Relaxed structures: W2Ru2Cu3Ni

In W2Ru2Cu3Ni, a fraction x of the Ru atoms was replaced by Co. Every composition used one cell of 8 atoms with 2 of these sites, and the atoms and the lattice relaxed.

W2Ru2Cu3Ni (Fmmm), relaxed in GAM (VASP):
{"group": "Fmmm", "cell": {"a": 7.159, "b": 7.474, "c": 7.981}, "sites": [["Cu", "4a", 0, 0, 0], ["Cu", "8e", 0.25, 0.25, 0], ["Ni", "4b", 0, 0, 0.5], ["Ru", "8c", 0, 0.25, 0.25], ["W", "8d", 0.25, 0, 0.25]]}

W2Ru2Cu3Ni (Fmmm), relaxed in r2SCAN+rVV10 (our DFT code):
{"group": "Fmmm", "cell": {"a": 7.116, "b": 7.327, "c": 7.906}, "sites": [["Cu", "4a", 0, 0, 0], ["Cu", "8e", 0.25, 0.25, 0], ["Ni", "4b", 0, 0, 0.5], ["Ru", "8c", 0, 0.25, 0.25], ["W", "8d", 0.25, 0, 0.25]]}

W2Ru2Cu3Ni (Fmmm), relaxed in HSEsol (our DFT code):
{"group": "Fmmm", "cell": {"a": 6.988, "b": 7.266, "c": 7.999}, "sites": [["Cu", "4a", 0, 0, 0], ["Cu", "8e", 0.25, 0.25, 0], ["Ni", "4b", 0, 0, 0.5], ["Ru", "8c", 0, 0.25, 0.25], ["W", "8d", 0.25, 0, 0.25]]}

W2CoRuCu3Ni (C2/m), spin-polarized, relaxed in PBEsol (our DFT code) (doubtful: two programs disagree under PBEsol):
{"group": "C2/m", "cell": {"a": 7.237, "b": 7.016, "c": 5.32, "beta": 132.46}, "sites": [["Co", "2a", 0, 0, 0], ["Cu", "2d", 0, 0.5, 0.5], ["Cu", "4f", 0.25, 0.25, 0.5], ["Ni", "2c", 0, 0, 0.5], ["Ru", "2b", 0, 0.5, 0], ["W", "4e", 0.25, 0.25, 0]]}

W2CoRuCu3Ni (C2/m), spin-polarized, relaxed in GAM (VASP):
{"group": "C2/m", "cell": {"a": 7.483, "b": 7.044, "c": 5.444, "beta": 133.37}, "sites": [["Co", "2a", 0, 0, 0], ["Cu", "2d", 0, 0.5, 0.5], ["Cu", "4f", 0.25, 0.25, 0.5], ["Ni", "2c", 0, 0, 0.5], ["Ru", "2b", 0, 0.5, 0], ["W", "4e", 0.25, 0.25, 0]]}

W2CoRuCu3Ni (C2/m), spin-polarized, relaxed in r2SCAN+rVV10 (our DFT code):
{"group": "C2/m", "cell": {"a": 7.349, "b": 7.057, "c": 5.336, "beta": 133.4}, "sites": [["Co", "2b", 0, 0.5, 0], ["Cu", "2c", 0, 0, 0.5], ["Cu", "4f", 0.25, 0.25, 0.5], ["Ni", "2d", 0, 0.5, 0.5], ["Ru", "2a", 0, 0, 0], ["W", "4e", 0.25, 0.25, 0]]}

W2CoRuCu3Ni (C2/m), spin-polarized, relaxed in HSEsol (our DFT code) (doubtful):
{"group": "C2/m", "cell": {"a": 7.387, "b": 7.079, "c": 5.315, "beta": 133.73}, "sites": [["Co", "2a", 0, 0, 0], ["Cu", "2d", 0, 0.5, 0.5], ["Cu", "4f", 0.25, 0.25, 0.5], ["Ni", "2c", 0, 0, 0.5], ["Ru", "2b", 0, 0.5, 0], ["W", "4e", 0.25, 0.25, 0]]}

W2CoRuCu3Ni (C2/m), spin-polarized, relaxed in HSE06 (our DFT code) (doubtful):
{"group": "C2/m", "cell": {"a": 7.468, "b": 7.146, "c": 5.379, "beta": 133.76}, "sites": [["Co", "2a", 0, 0, 0], ["Cu", "2d", 0, 0.5, 0.5], ["Cu", "4f", 0.25, 0.25, 0.5], ["Ni", "2c", 0, 0, 0.5], ["Ru", "2b", 0, 0.5, 0], ["W", "4e", 0.25, 0.25, 0]]}

W2Co2Cu3Ni (Fmmm), unstable to distortion according to a learned potential, relaxed in PBEsol (our DFT code) (doubtful: two programs disagree under PBEsol):
{"group": "Fmmm", "cell": {"a": 6.816, "b": 7.0, "c": 8.049}, "sites": [["Co", "8d", 0.25, 0, 0.25], ["Cu", "4a", 0, 0, 0], ["Cu", "8e", 0.25, 0.25, 0], ["Ni", "4b", 0, 0, 0.5], ["W", "8c", 0, 0.25, 0.25]]}

W2Co2Cu3Ni (Fmmm), unstable to distortion according to a learned potential, relaxed in HSEsol (our DFT code) (doubtful: it relaxed to a cell whose proportions differ from the given one's by over 8%):
{"group": "Fmmm", "cell": {"a": 6.15, "b": 7.373, "c": 8.373}, "sites": [["Co", "8d", 0.25, 0, 0.25], ["Cu", "4a", 0, 0, 0], ["Cu", "8e", 0.25, 0.25, 0], ["Ni", "4b", 0, 0, 0.5], ["W", "8c", 0, 0.25, 0.25]]}
